Monoclinic Pt3Co2Al5 from first principles

Pt3Co2Al5 was built from Rh3Co2Al5 (C2/m; itself made from RhAl by substitution) by replacing Rh by Pt.

How was it computed?
PBE: plane-wave DFT (VASP), gave the structure
PET-OMat-S: machine-learned potential, relaxed for itself

Computing times, on virtual CPUs of a shared server
Method | k-points | One run
PBE (VASP) | 8×8×6 | 2 min on 4 CPUs
rSCAN (VASP) | 8×8×6 | 6.5 min on 8 CPUs
PET-OMat-S | n/a | under 1 s on 1 CPU
One run is the wall time to compute the 10-atom cell from scratch, at fixed geometry with those k-points, plus any analysis of its bands, orbitals and charges, which differs between methods.

The density of states is a broadened average over interpolated bands, and can be 20% or more from the value at the Fermi level itself. The properties listed below are for a state with no moment on Co.

Where are the atoms?
The crystal is monoclinic (C2/m). Its primitive cell in fractional coordinates:
a, b, c = 7.324, 7.324, 5.277 Å; α, β, γ = 112.98°, 112.98°, 31.6°
Al 0.6977 0.6977 0.8057
Al 0.0955 0.0955 0.3907
Al 0.5 0.5 0
Al 0.9045 0.9045 0.6093
Al 0.3023 0.3023 0.1943
Co 0.096 0.096 0.9045
Co 0.904 0.904 0.0955
Pt 0.2966 0.2966 0.7103
Pt 0.7034 0.7034 0.2897
Pt 0.5 0.5 0.5

What is known of its stability?
At 0 K, PET-OMat-S finds no imaginary vibration in a supercell of 80 atoms.

What does the calculation predict?
Formation energy (eV/atom): PBE gives −0.798, PET-OMat-S gives −0.804
Volume per atom (Å³): PBE gives 13.55, PET-OMat-S gives 13.56
Bulk modulus (GPa): PET-OMat-S gives 170
Density of states at E_F (states/eV per atom): PBE gives 0.43

It has no band gap in PBE.